Trigonal LaAl2GaO6 from first principles

This crystal was modelled from InAl3O6 (R3; itself made from Al2O3 by substitution) by replacing 33.3% of the Al by Ga in an ordered pattern, then replacing In by La.

We optimised the atoms and lattice with plane-wave PBEsol in our DFT code, keeping the symmetry. We then ran G0W0@PBEsol (VASP) and the hybrid HSE06 (our DFT code) on the result. For comparison we relaxed it with the machine-learned potential MACE-MPA-0.

Computing times, on virtual CPUs of a shared Intel Xeon (Granite Rapids) server
Method | k-points | One run
PBEsol (our DFT code) | 7×7×7 | 69 s on 1 CPU
HSE06 (our DFT code) | 4×4×4 | 2.3 min on 2 CPUs
G0W0@PBEsol (VASP) | 3×3×3 | not given
MACE-MPA-0 | n/a | under 1 s on 1 CPU
One run is the wall time to compute the 10-atom cell from scratch, at fixed geometry with those k-points, plus any analysis of its bands, orbitals and charges, which differs between methods.

The G0W0@PBEsol gap is rough, as its k-mesh is coarse. In PBEsol, the valence edge lies off the points of symmetry and was only roughly located, which at times puts the hole mass 10% or more off.

Property | Method and value
Band gap (eV) | PBEsol gives 3.93, G0W0@PBEsol gives 5.90, HSE06 gives 5.72
Formation energy (eV/atom) | PBEsol gives −2.807, MACE-MPA-0 gives −2.871
Volume per atom (Å³) | PBEsol gives 10.38, MACE-MPA-0 gives 10.70
Bulk modulus (GPa) | PBEsol gives 189, MACE-MPA-0 gives 181
Harmonic-mean electron mass (m_e) | PBEsol gives 0.374
Harmonic-mean hole mass (m_e) | PBEsol gives 2.07
Shear modulus (GPa) | PBEsol gives 90, MACE-MPA-0 gives 80

In PBEsol the gap is indirect; the valence edge is mainly O p.

At 0 K, PBEsol finds no imaginary vibration at the zone centre.

The crystal is trigonal (R3). Its primitive cell in fractional coordinates:
a, b, c = 5.38, 5.38, 5.38 Å; α, β, γ = 57.5°, 57.5°, 57.5°
O 0.7385 0.4387 0.1066
O 0.559 0.0374 0.1627
O 0.4387 0.1066 0.7385
O 0.1066 0.7385 0.4387
O 0.0374 0.1627 0.559
O 0.1627 0.559 0.0374
Ga 0.8444 0.8444 0.8444
Al 0.1518 0.1518 0.1518
Al 0.3558 0.3558 0.3558
La 0.605 0.605 0.605

La has 3 O at 2.28 Å; Al has 6 O at 1.90 to 1.97 Å; Ga has 6 O at 1.93 to 2.06 Å.